Relaxed structures: Mg3ZnO4

Hydrostatic pressure was applied to Mg3ZnO4. The atoms and the lattice relaxed at each pressure.

Mg3ZnO4 (Pmmm), relaxed in r2SCAN (VASP):
{"group": "Pmmm", "cell": {"a": 2.985, "b": 4.213, "c": 5.963}, "sites": [["Mg", "1a", 0, 0, 0], ["Mg", "2t", 0.5, 0.5, 0.2497], ["O", "1e", 0, 0.5, 0], ["O", "1g", 0, 0.5, 0.5], ["O", "2s", 0.5, 0, 0.2437], ["Zn", "1c", 0, 0, 0.5]]}

Mg3ZnO4 (Pmmm), relaxed in SCAN+rVV10 (VASP):
{"group": "Pmmm", "cell": {"a": 2.975, "b": 4.198, "c": 5.943}, "sites": [["Mg", "1a", 0, 0, 0], ["Mg", "2t", 0.5, 0.5, 0.2498], ["O", "1e", 0, 0.5, 0], ["O", "1g", 0, 0.5, 0.5], ["O", "2s", 0.5, 0, 0.2438], ["Zn", "1c", 0, 0, 0.5]]}

Mg3ZnO4 (Pmmm), relaxed in r2SCAN+rVV10 (VASP):
{"group": "Pmmm", "cell": {"a": 2.978, "b": 4.205, "c": 5.949}, "sites": [["Mg", "1a", 0, 0, 0], ["Mg", "2t", 0.5, 0.5, 0.2497], ["O", "1e", 0, 0.5, 0], ["O", "1g", 0, 0.5, 0.5], ["O", "2s", 0.5, 0, 0.2437], ["Zn", "1c", 0, 0, 0.5]]}

Mg3ZnO4 (Pmmm), relaxed in BLYP (SIESTA):
{"group": "Pmmm", "cell": {"a": 3.058, "b": 4.322, "c": 6.104}, "sites": [["Mg", "1a", 0, 0, 0], ["Mg", "2t", 0.5, 0.5, 0.2503], ["O", "1e", 0, 0.5, 0], ["O", "1g", 0, 0.5, 0.5], ["O", "2s", 0.5, 0, 0.2441], ["Zn", "1c", 0, 0, 0.5]]}

Mg3ZnO4 (Pmmm), at 4 GPa, relaxed in r2SCAN (VASP):
{"group": "Pmmm", "cell": {"a": 2.963, "b": 4.183, "c": 5.919}, "sites": [["Mg", "1a", 0, 0, 0], ["Mg", "2t", 0.5, 0.5, 0.2497], ["O", "1e", 0, 0.5, 0], ["O", "1g", 0, 0.5, 0.5], ["O", "2s", 0.5, 0, 0.2435], ["Zn", "1c", 0, 0, 0.5]]}

Mg3ZnO4 (Pmmm), at 4 GPa, relaxed in PBEsol (VASP):
{"group": "Pmmm", "cell": {"a": 2.97, "b": 4.192, "c": 5.928}, "sites": [["Mg", "1a", 0, 0, 0], ["Mg", "2t", 0.5, 0.5, 0.2502], ["O", "1e", 0, 0.5, 0], ["O", "1g", 0, 0.5, 0.5], ["O", "2s", 0.5, 0, 0.2442], ["Zn", "1c", 0, 0, 0.5]]}

Mg3ZnO4 (Pmmm), at 4 GPa, relaxed in SCAN+rVV10 (VASP):
{"group": "Pmmm", "cell": {"a": 2.953, "b": 4.173, "c": 5.898}, "sites": [["Mg", "1a", 0, 0, 0], ["Mg", "2t", 0.5, 0.5, 0.2497], ["O", "1e", 0, 0.5, 0], ["O", "1g", 0, 0.5, 0.5], ["O", "2s", 0.5, 0, 0.2435], ["Zn", "1c", 0, 0, 0.5]]}

Mg3ZnO4 (Pmmm), at 4 GPa, relaxed in r2SCAN+rVV10 (VASP):
{"group": "Pmmm", "cell": {"a": 2.956, "b": 4.175, "c": 5.906}, "sites": [["Mg", "1a", 0, 0, 0], ["Mg", "2t", 0.5, 0.5, 0.2497], ["O", "1e", 0, 0.5, 0], ["O", "1g", 0, 0.5, 0.5], ["O", "2s", 0.5, 0, 0.2435], ["Zn", "1c", 0, 0, 0.5]]}

Mg3ZnO4 (Pmmm), at 4 GPa, relaxed in BLYP (SIESTA):
{"group": "Pmmm", "cell": {"a": 3.034, "b": 4.285, "c": 6.057}, "sites": [["Mg", "1a", 0, 0, 0], ["Mg", "2t", 0.5, 0.5, 0.2501], ["O", "1e", 0, 0.5, 0], ["O", "1g", 0, 0.5, 0.5], ["O", "2s", 0.5, 0, 0.2437], ["Zn", "1c", 0, 0, 0.5]]}

Mg3ZnO4 (Pmmm), at 8 GPa, relaxed in r2SCAN (VASP):
{"group": "Pmmm", "cell": {"a": 2.943, "b": 4.156, "c": 5.88}, "sites": [["Mg", "1a", 0, 0, 0], ["Mg", "2t", 0.5, 0.5, 0.2496], ["O", "1e", 0, 0.5, 0], ["O", "1g", 0, 0.5, 0.5], ["O", "2s", 0.5, 0, 0.2433], ["Zn", "1c", 0, 0, 0.5]]}

Mg3ZnO4 (Pmmm), at 8 GPa, relaxed in PBEsol (VASP):
{"group": "Pmmm", "cell": {"a": 2.95, "b": 4.163, "c": 5.887}, "sites": [["Mg", "1a", 0, 0, 0], ["Mg", "2t", 0.5, 0.5, 0.2502], ["O", "1e", 0, 0.5, 0], ["O", "1g", 0, 0.5, 0.5], ["O", "2s", 0.5, 0, 0.2439], ["Zn", "1c", 0, 0, 0.5]]}

Mg3ZnO4 (Pmmm), at 8 GPa, relaxed in SCAN+rVV10 (VASP):
{"group": "Pmmm", "cell": {"a": 2.932, "b": 4.144, "c": 5.856}, "sites": [["Mg", "1a", 0, 0, 0], ["Mg", "2t", 0.5, 0.5, 0.2496], ["O", "1e", 0, 0.5, 0], ["O", "1g", 0, 0.5, 0.5], ["O", "2s", 0.5, 0, 0.2432], ["Zn", "1c", 0, 0, 0.5]]}

Mg3ZnO4 (Pmmm), at 8 GPa, relaxed in r2SCAN+rVV10 (VASP):
{"group": "Pmmm", "cell": {"a": 2.937, "b": 4.148, "c": 5.868}, "sites": [["Mg", "1a", 0, 0, 0], ["Mg", "2t", 0.5, 0.5, 0.2496], ["O", "1e", 0, 0.5, 0], ["O", "1g", 0, 0.5, 0.5], ["O", "2s", 0.5, 0, 0.2433], ["Zn", "1c", 0, 0, 0.5]]}

Mg3ZnO4 (Pmmm), at 8 GPa, relaxed in BLYP (SIESTA):
{"group": "Pmmm", "cell": {"a": 3.009, "b": 4.248, "c": 6.004}, "sites": [["Mg", "1a", 0, 0, 0], ["Mg", "2t", 0.5, 0.5, 0.25], ["O", "1e", 0, 0.5, 0], ["O", "1g", 0, 0.5, 0.5], ["O", "2s", 0.5, 0, 0.2435], ["Zn", "1c", 0, 0, 0.5]]}

Mg3ZnO4 (Pmmm), at 12 GPa, relaxed in r2SCAN (VASP):
{"group": "Pmmm", "cell": {"a": 2.925, "b": 4.131, "c": 5.844}, "sites": [["Mg", "1a", 0, 0, 0], ["Mg", "2t", 0.5, 0.5, 0.2496], ["O", "1e", 0, 0.5, 0], ["O", "1g", 0, 0.5, 0.5], ["O", "2s", 0.5, 0, 0.2432], ["Zn", "1c", 0, 0, 0.5]]}

Mg3ZnO4 (Pmmm), at 12 GPa, relaxed in PBEsol (VASP):
{"group": "Pmmm", "cell": {"a": 2.931, "b": 4.137, "c": 5.849}, "sites": [["Mg", "1a", 0, 0, 0], ["Mg", "2t", 0.5, 0.5, 0.2501], ["O", "1e", 0, 0.5, 0], ["O", "1g", 0, 0.5, 0.5], ["O", "2s", 0.5, 0, 0.2437], ["Zn", "1c", 0, 0, 0.5]]}

Mg3ZnO4 (Pmmm), at 12 GPa, relaxed in SCAN+rVV10 (VASP):
{"group": "Pmmm", "cell": {"a": 2.916, "b": 4.119, "c": 5.824}, "sites": [["Mg", "1a", 0, 0, 0], ["Mg", "2t", 0.5, 0.5, 0.2496], ["O", "1e", 0, 0.5, 0], ["O", "1g", 0, 0.5, 0.5], ["O", "2s", 0.5, 0, 0.243], ["Zn", "1c", 0, 0, 0.5]]}

Mg3ZnO4 (Pmmm), at 12 GPa, relaxed in r2SCAN+rVV10 (VASP):
{"group": "Pmmm", "cell": {"a": 2.919, "b": 4.123, "c": 5.832}, "sites": [["Mg", "1a", 0, 0, 0], ["Mg", "2t", 0.5, 0.5, 0.2496], ["O", "1e", 0, 0.5, 0], ["O", "1g", 0, 0.5, 0.5], ["O", "2s", 0.5, 0, 0.2431], ["Zn", "1c", 0, 0, 0.5]]}

Mg3ZnO4 (Pmmm), at 12 GPa, relaxed in BLYP (SIESTA):
{"group": "Pmmm", "cell": {"a": 2.986, "b": 4.219, "c": 5.961}, "sites": [["Mg", "1a", 0, 0, 0], ["Mg", "2t", 0.5, 0.5, 0.2499], ["O", "1e", 0, 0.5, 0], ["O", "1g", 0, 0.5, 0.5], ["O", "2s", 0.5, 0, 0.2434], ["Zn", "1c", 0, 0, 0.5]]}

Mg3ZnO4 (Pmmm), at 16 GPa, relaxed in r2SCAN (VASP):
{"group": "Pmmm", "cell": {"a": 2.909, "b": 4.107, "c": 5.811}, "sites": [["Mg", "1a", 0, 0, 0], ["Mg", "2t", 0.5, 0.5, 0.2495], ["O", "1e", 0, 0.5, 0], ["O", "1g", 0, 0.5, 0.5], ["O", "2s", 0.5, 0, 0.243], ["Zn", "1c", 0, 0, 0.5]]}

Mg3ZnO4 (Pmmm), at 16 GPa, relaxed in PBEsol (VASP):
{"group": "Pmmm", "cell": {"a": 2.913, "b": 4.113, "c": 5.815}, "sites": [["Mg", "1a", 0, 0, 0], ["Mg", "2t", 0.5, 0.5, 0.25], ["O", "1e", 0, 0.5, 0], ["O", "1g", 0, 0.5, 0.5], ["O", "2s", 0.5, 0, 0.2435], ["Zn", "1c", 0, 0, 0.5]]}

Mg3ZnO4 (Pmmm), at 16 GPa, relaxed in SCAN+rVV10 (VASP):
{"group": "Pmmm", "cell": {"a": 2.899, "b": 4.097, "c": 5.792}, "sites": [["Mg", "1a", 0, 0, 0], ["Mg", "2t", 0.5, 0.5, 0.2496], ["O", "1e", 0, 0.5, 0], ["O", "1g", 0, 0.5, 0.5], ["O", "2s", 0.5, 0, 0.2428], ["Zn", "1c", 0, 0, 0.5]]}

Mg3ZnO4 (Pmmm), at 16 GPa, relaxed in r2SCAN+rVV10 (VASP):
{"group": "Pmmm", "cell": {"a": 2.903, "b": 4.099, "c": 5.8}, "sites": [["Mg", "1a", 0, 0, 0], ["Mg", "2t", 0.5, 0.5, 0.2495], ["O", "1e", 0, 0.5, 0], ["O", "1g", 0, 0.5, 0.5], ["O", "2s", 0.5, 0, 0.2429], ["Zn", "1c", 0, 0, 0.5]]}

Mg3ZnO4 (Pmmm), at 16 GPa, relaxed in BLYP (SIESTA):
{"group": "Pmmm", "cell": {"a": 2.967, "b": 4.195, "c": 5.922}, "sites": [["Mg", "1a", 0, 0, 0], ["Mg", "2t", 0.5, 0.5, 0.2498], ["O", "1e", 0, 0.5, 0], ["O", "1g", 0, 0.5, 0.5], ["O", "2s", 0.5, 0, 0.2432], ["Zn", "1c", 0, 0, 0.5]]}
